Magnetic moments of Li7VO6 (R3)

The starting structure is that of Li7TaO6 (R3), with Ta replaced by V.

Method
VASP relaxed the atoms and the lattice in PBE+U, with PBE PAW potentials (Li_sv, O, V_pv), a 520 eV cutoff, Gaussian smearing of 0.05 eV, U = 3.25 eV on V d and 5×5×5 k-points along the computed cell's own vectors. r2SCAN was run once at that geometry, with no U, from the same starting spins. The spins are collinear and spin–orbit coupling is left out, so no moment has an orbital part. An atom's moment is the part within a sphere round it, so the atoms' moments needn't add up to the cell's.

Computing times, on virtual CPUs of a shared server
Method | k-points | Work | Runs | Total CPU time
PBE+U (VASP) | 5×5×5 | 1 cell of 14 atoms, relaxed | 6 | 98 min
r2SCAN (VASP) | 5×5×5 | 1 cell of 14 atoms, fixed geometry | 1 | 8 min
A total includes any relaxation, mostly from another method's geometry, and further runs for band edges, spin states, other properties or references, whose cells and meshes can differ.

The PBE+U formation energy is against the pure elements, each relaxed by the same method but with no U on V. It includes the fitted corrections of Wang et al. (2021) that the Materials Project uses: −0.687 eV for each O and −1.700 eV for each V. In a test on known compounds, such values lay typically 0.05 eV per atom from measured enthalpies, and over 0.18 in one case of ten. It doesn't show whether the crystal is stable against other compounds.

Structure
The crystal is trigonal (R3). Its 14-atom cell in extended XYZ format, in Å:
14
Lattice="2.7534 1.5897 4.7163 -2.7534 1.5897 4.7163 0 -3.1793 4.7163" pbc="T T T"
Li -0.637 1.551 6.296
Li 1.662 -0.224 6.296
Li -1.025 -1.327 6.296
Li 0.717 -1.824 7.878
Li -1.938 0.291 7.878
Li 1.221 1.533 7.878
Li 0 0 9.239
O 1.81 -0.291 8.316
O -0.653 1.713 8.316
O -1.157 -1.422 8.316
O 1.196 1.62 5.835
O 0.806 -1.846 5.835
O -2.001 0.225 5.835
V 0 0 0.036

Spin moments in μB, in the same order of atoms:
PBE+U: 0.00 0.00 0.00 0.00 0.00 0.00 0.00 0.00 0.00 0.00 0.00 0.00 0.00 0.00
r2SCAN: 0.00 0.00 0.00 0.00 0.00 0.00 0.00 0.00 0.00 0.00 0.00 0.00 0.00 0.00

Results
Net spin moment of the 14-atom cell: PBE+U gives 0.00 μB, r2SCAN gives 0.00 μB
Formation energy: PBE+U gives −2.238 eV/atom
Volume: PBE+U gives 8.85 Å³ per atom

In PBE+U the state given has no atom with a moment of 0.1 μB or more, and a gap at the computed k-points. Its spins started with sizes of 3 μB on V. The crystal was first relaxed from a start with parallel spins, and two other patterns of signs were then tried at that geometry. Both ended with much the same moments as the first. An order that wasn't tried may lie lower. The relaxation kept the symmetry of the atoms and their starting spins. Any distortions of under 0.02 Å were then averaged out.